Relaxed structures: WVO4

In WVO4, the spins of the V atoms were started parallel, alternating in sign from one plane of V to the next, or absent. Indices refer to the conventional cell of the ordered crystal (Cmmm). On the tetragonal axes of the simpler crystal in which V and W aren't told apart, (001) is of the type {001}, (010) is of the type {110} and (110) is of the type {100}. The atoms, the lattice and the sizes of the moments relaxed in each state.

WVO4 (Cmmm), spins alternating (001) planes, relaxed in PBE:
{"group": "Cmmm", "cell": {"a": 6.657, "b": 6.837, "c": 2.832}, "sites": [["O", "4g", 0.2089, 0.5, 0], ["O", "4j", 0, 0.2103, 0.5], ["V", "2c", 0, 0.5, 0.5], ["W", "2a", 0, 0, 0]]}

WVO4 (Cmmm), spins alternating (010) planes, relaxed in PBE:
{"group": "Cmmm", "cell": {"a": 6.636, "b": 6.849, "c": 2.847}, "sites": [["O", "4g", 0.2075, 0.5, 0], ["O", "4j", 0, 0.2092, 0.5], ["V", "2c", 0, 0.5, 0.5], ["W", "2a", 0, 0, 0]]}

WVO4 (started in Cmmm), spins alternating (110) planes, relaxed in PBE:
{"group": "P2/m", "cell": {"a": 4.758, "b": 2.856, "c": 4.769, "beta": 91.87}, "sites": [["O", "2m", 0.2917, 0, 0.294], ["O", "2n", 0.2088, 0.5, 0.7932], ["V", "1h", 0.5, 0.5, 0.5], ["W", "1a", 0, 0, 0]]}

WVO4 (Cmmm), no spin, relaxed in PBE:
{"group": "Cmmm", "cell": {"a": 6.694, "b": 6.849, "c": 2.77}, "sites": [["O", "4g", 0.2076, 0.5, 0], ["O", "4j", 0, 0.2149, 0.5], ["V", "2c", 0, 0.5, 0.5], ["W", "2a", 0, 0, 0]]}
